Relaxed structures: Li6CSe

In Li6CSe, every Li atom was replaced by Na, K or Ag. Each began in the structure of Li6CSe, and the atoms and the lattice relaxed within its symmetry.

Li6CSe (P-6m2), unstable to distortion according to a learned potential, relaxed in PBEsol (GPAW) (doubtful):
{"group": "P-6m2", "cell": {"a": 4.075, "c": 7.383}, "sites": [["C", "1a", 0, 0, 0], ["Li", "1e", "2/3", "1/3", 0], ["Li", "1f", "2/3", "1/3", 0.5], ["Li", "2g", 0, 0, 0.2814], ["Li", "2h", "1/3", "2/3", 0.144], ["Se", "1d", "1/3", "2/3", 0.5]]}

Li6CSe (P-6m2), unstable to distortion according to a learned potential, relaxed in AM05 (SIESTA):
{"group": "P-6m2", "cell": {"a": 4.1, "c": 7.417}, "sites": [["C", "1a", 0, 0, 0], ["Li", "1e", "2/3", "1/3", 0], ["Li", "1f", "2/3", "1/3", 0.5], ["Li", "2g", 0, 0, 0.28], ["Li", "2h", "1/3", "2/3", 0.1451], ["Se", "1d", "1/3", "2/3", 0.5]]}

Na6CSe (P-6m2), unstable to distortion according to a learned potential, relaxed in AM05 (SIESTA):
{"group": "P-6m2", "cell": {"a": 4.9, "c": 8.815}, "sites": [["C", "1a", 0, 0, 0], ["Na", "1e", "2/3", "1/3", 0], ["Na", "1f", "2/3", "1/3", 0.5], ["Na", "2g", 0, 0, 0.2862], ["Na", "2h", "1/3", "2/3", 0.1533], ["Se", "1d", "1/3", "2/3", 0.5]]}

K6CSe (P-6m2), unstable to distortion according to a learned potential, relaxed in AM05 (SIESTA):
{"group": "P-6m2", "cell": {"a": 5.704, "c": 9.87}, "sites": [["C", "1a", 0, 0, 0], ["K", "1e", "2/3", "1/3", 0], ["K", "1f", "2/3", "1/3", 0.5], ["K", "2g", 0, 0, 0.2962], ["K", "2h", "1/3", "2/3", 0.1649], ["Se", "1d", "1/3", "2/3", 0.5]]}

Ag6CSe (P-6m2), unstable to distortion according to a learned potential, relaxed in PBEsol (GPAW):
{"group": "P-6m2", "cell": {"a": 4.46, "c": 7.916}, "sites": [["Ag", "1e", "2/3", "1/3", 0], ["Ag", "1f", "2/3", "1/3", 0.5], ["Ag", "2g", 0, 0, 0.277], ["Ag", "2h", "1/3", "2/3", 0.1656], ["C", "1a", 0, 0, 0], ["Se", "1d", "1/3", "2/3", 0.5]]}

Ag6CSe (P-6m2), unstable to distortion according to a learned potential, relaxed in AM05 (SIESTA):
{"group": "P-6m2", "cell": {"a": 4.47, "c": 7.901}, "sites": [["Ag", "1e", "2/3", "1/3", 0], ["Ag", "1f", "2/3", "1/3", 0.5], ["Ag", "2g", 0, 0, 0.2803], ["Ag", "2h", "1/3", "2/3", 0.1651], ["C", "1a", 0, 0, 0], ["Se", "1d", "1/3", "2/3", 0.5]]}
